NiIr2Si6 (Immm)

NiIr2Si6 was modelled from RuCo2Si6 (Immm; itself made from CoSi2 by substitution) by replacing Ru by Ni, then replacing Co by Ir.

We optimised the atoms and lattice with plane-wave PBEsol in GPAW, keeping the symmetry. For comparison we relaxed it with the machine-learned potential MACE-MPA-0.

Computing times, on virtual CPUs of a shared server
Method | k-points | One run
PBEsol (GPAW) | 9×9×9 | 3 min on 8 CPUs
r2SCAN+rVV10 (VASP) | 9×9×9 | not given
MACE-MPA-0 | n/a | under 1 s on 1 CPU
One run is the wall time to compute the 9-atom cell from scratch, at fixed geometry with those k-points, plus any analysis of its bands, orbitals and charges, which differs between methods.

The density of states is a broadened average over interpolated bands, and can be 20% or more from the value at the Fermi level itself. The properties listed below are for a state with no moment on Ni.

Orthorhombic, Immm (No. 71), with a = 3.934 Å, b = 5.608 Å, c = 11.862 Å
Si 8l (0, 0.240, 0.3377), 4g (0, 0.265, 0)
Ir 4i (0, 0, 0.1642)
Ni 2c (0, 0, 1/2)

At 0 K, local-orbital PBE in the program SIESTA finds no imaginary vibration at the zone centre.

Formation energy (eV/atom): PBEsol gives −0.529, MACE-MPA-0 gives −0.466
Volume per atom (Å³): PBEsol gives 14.54, MACE-MPA-0 gives 14.91
Bulk modulus (GPa): MACE-MPA-0 gives 174
Density of states within 0.4 eV of E_F (states/eV per atom): PBEsol gives 0.25
Shear modulus (GPa): MACE-MPA-0 gives 35

It has no band gap in PBEsol.